Tetragonal FeAg12In3 from first principles

FeAg12In3 was derived from FePt12In3 (P4/mmm) by replacing Pt by Ag.

Our DFT code relaxed the cell in r2SCAN, with our DFT code's soft PAW datasets, plane waves to 500 eV, Gaussian smearing of 0.1 eV. That geometry also served for the hybrid HSE06 (our DFT code). A copy was also relaxed with PBEsol (our DFT code) and the machine-learned potential MACE-MPA-0.

Computing times, on virtual CPUs of a shared Intel Xeon server
Method | k-points | One run
r2SCAN (our DFT code) | 8×8×2 | 3.6 min on 6 CPUs
r2SCAN (VASP) | 8×8×2 | not given
PBEsol (our DFT code) | 8×8×2 | 3.8 min on 2 CPUs
mBEEF (VASP) | 8×8×2 | not given
HSE06 (our DFT code) | 8×8×2 | 3.2 min on 16 CPUs
MACE-MPA-0 | n/a | under 1 s on 1 CPU
PBEsol+DMFT (w2dynamics) | 8×8×2 | not given
One run is the wall time to compute the 16-atom cell from scratch, at fixed geometry with those k-points, plus any analysis of its bands, orbitals and charges, which differs between methods. DMFT's k-points and times are for primitive cells, which can have fewer atoms, and one run covers its bands and all the iterations of its loop.

HSE06 tends to make a metal's bands too wide and its moments too large, so a GGA is often nearer to measurement. The density of states is a broadened average over interpolated bands, and can be 20% or more from the value at the Fermi level itself. The spins were started parallel, and another order may lie lower.

data_FeAg12In3
_symmetry_space_group_name_H-M 'P4/mmm'
_symmetry_Int_Tables_number 123
_cell_length_a 4.17
_cell_length_b 4.17
_cell_length_c 16.431
_cell_angle_alpha 90
_cell_angle_beta 90
_cell_angle_gamma 90
loop_
_atom_site_label
_atom_site_fract_x
_atom_site_fract_y
_atom_site_fract_z
Fe1 0 0 0
In1 0 0 0.5
In2 0 0 0.2419
Ag1 0.5 0.5 0
Ag2 0.5 0.5 0.5
Ag3 0.5 0.5 0.2446
Ag4 0 0.5 0.1157
Ag5 0 0.5 0.3715

Property | r2SCAN | HSE06 | PBEsol | MACE-MPA-0
Formation energy (eV/atom) | 0.050 | n/a | 0.046 | 0.053
Spin moment per atom (μB) | 0.20 | 0.19 | 0.18 | n/a
Volume per atom (Å³) | 17.86 | n/a | 17.21 | 18.40
Bulk modulus (GPa) | n/a | n/a | 110 | 76
Density of states within 0.4 eV of E_F (states/eV per atom) | 0.39 | 0.28 | 0.47 | n/a
Highest phonon at Γ (cm⁻¹) | n/a | n/a | 184 | 159

It has no band gap in r2SCAN. It has none in HSE06 either. Dynamical mean-field theory (PBEsol+DMFT in w2dynamics; U = 6.6 eV and J = 0.82 eV on Fe d) describes the paramagnet at 600 K. Such results depend on U and J. The paramagnet is a metal whose carriers scatter off the localised d electrons of Fe, so no mass enhancement is given. It has unscreened d moments of up to 2.8 μB.

At 0 K, PBEsol finds no imaginary vibration at the zone centre. In r2SCAN it is unstable against its elements.